Orthorhombic Pd3Au2NiSn2 from first principles

Pd3Au2NiSn2 was modelled from Pd3Ag2CuSn2 (Pmm2; itself made from Ag3Sn by substitution) by replacing Ag by Au, then replacing Cu by Ni.

The geometry is from PBEsol (420 eV cutoff) under symmetry constraints. Values from the machine-learned potential SevenNet-0 follow a separate relaxation.

Computing times, on virtual CPUs of a shared Intel Xeon (Granite Rapids) server
Method | k-points | One run
PBEsol | 9×7×8 | 3.4 min on 2 CPUs
SevenNet-0 | n/a | under 1 s on 1 CPU
One run is the wall time to compute the 8-atom cell from scratch, at fixed geometry with those k-points, plus any analysis of its bands, orbitals and charges, which differs between methods.

The properties listed below are for a state with no moment on Ni. The density of states is a broadened average over interpolated bands, and can be 20% or more from the value at the Fermi level itself.

The crystal is orthorhombic (Pmm2). Its primitive cell in POSCAR format:
Pd3Au2NiSn2
1.0
4.5542 0 0
0 5.6488 0
0 0 4.9754
Ni Pd Au Sn
1 3 2 2
Direct
0.5 0 0.6646
0 0.5 0.3336
0.5 0.2444 0.1682
0.5 0.7556 0.1682
0 0.2459 0.8353
0 0.7541 0.8353
0 0 0.3375
0.5 0.5 0.6574

Property | Method and value
Formation energy (eV/atom) | PBEsol gives −0.282, SevenNet-0 gives −0.280
Volume per atom (Å³) | PBEsol gives 16.00, SevenNet-0 gives 16.88
Bulk modulus (GPa) | SevenNet-0 gives 136
Density of states at E_F (states/eV per atom) | PBEsol gives 0.49

It has no band gap in PBEsol.

At 0 K, SevenNet-0 finds a vibration that is very soft or unstable.